FePbTeO6 (P312)

FePbTeO6 was derived from MnPbTeO6 (P312) by replacing Mn by Fe.

Method
VASP relaxed the cell in r2SCAN, with PBE PAW potentials (O, Fe, Te, Pb_d), a 520 eV cutoff, Gaussian smearing of 0.1 eV. That geometry also served for the hybrid HSE06 (VASP). A copy was also relaxed with PBEsol (GPAW).

Computing times, on virtual CPUs of a shared Intel Xeon server
Method | k-points | One run
r2SCAN (VASP) | 8×8×6 | not given
r2SCAN (GPAW) | 8×8×6 | 5.3 min on 8 CPUs
PBEsol (GPAW) | 8×8×6 | 1.8 min on 8 CPUs
MS-B86bl (VASP) | 8×8×6 | not given
HSE06 (VASP) | 4×4×4 | not given
PBEsol+DMFT (w2dynamics) | 10×10×8 | not given
One run is the wall time to compute the 9-atom cell from scratch, at fixed geometry with those k-points, plus any analysis of its bands, orbitals and charges, which differs between methods. DMFT's k-points and times are for primitive cells, which can have fewer atoms, and one run covers its bands and all the iterations of its loop.

A machine-learned potential finds that this structure, once disturbed, distorts and gains at least 11 meV per atom. Spin-orbit coupling is left out of the properties listed below, though the crystal holds Pb and Te. The density of states is a broadened average over interpolated bands, and can be 20% or more from the value at the Fermi level itself. The spins were started parallel, and another order may lie lower.

Structure
The crystal is trigonal (P312). Its primitive cell in fractional coordinates:
a, b, c = 5.079, 5.079, 5.406 Å; α, β, γ = 90°, 90°, 120°
O 0.0065 0.3881 0.699
O 0.6119 0.6184 0.699
O 0.3816 0.9935 0.699
O 0.6119 0.9935 0.301
O 0.3816 0.3881 0.301
O 0.0065 0.6184 0.301
Fe 0.3333 0.6667 0.5
Te 0.6667 0.3333 0.5
Pb 0 0 0

Properties
Property | r2SCAN | HSE06 | PBEsol
Band gap (eV) | 0.67 | 1.81 | 0.00
Formation energy (eV/atom) | −1.331 | n/a | −1.226
Spin moment per atom (μB) | 0.22 | 0.22 | 0.22
Volume per atom (Å³) | 13.42 | n/a | 13.24
Density of states at E_F (states/eV per atom) | n/a | n/a | 0.38

In r2SCAN the valence edge is mainly Fe d and O p; the conduction edge is mainly Fe d. In GPAW, r2SCAN converged to another spin state. Dynamical mean-field theory (PBEsol+DMFT in w2dynamics; U = 7.2 eV and J = 0.82 eV on Fe d; a static U of 8 eV on O p and 2 eV on Te p) describes the paramagnet at 600 K. Such results depend on U and J, and a gap is typically 0.6 eV off. The paramagnet is an insulator, whose states are 75% Fe d just below the gap and 85% just above. It has a gap of about 0.3 eV and unscreened d moments of up to 2.2 μB.

Stability
At 0 K, the machine-learned potential PET-OMat-S finds it unstable, with imaginary vibration in a supercell of 72 atoms (down to 160i cm⁻¹).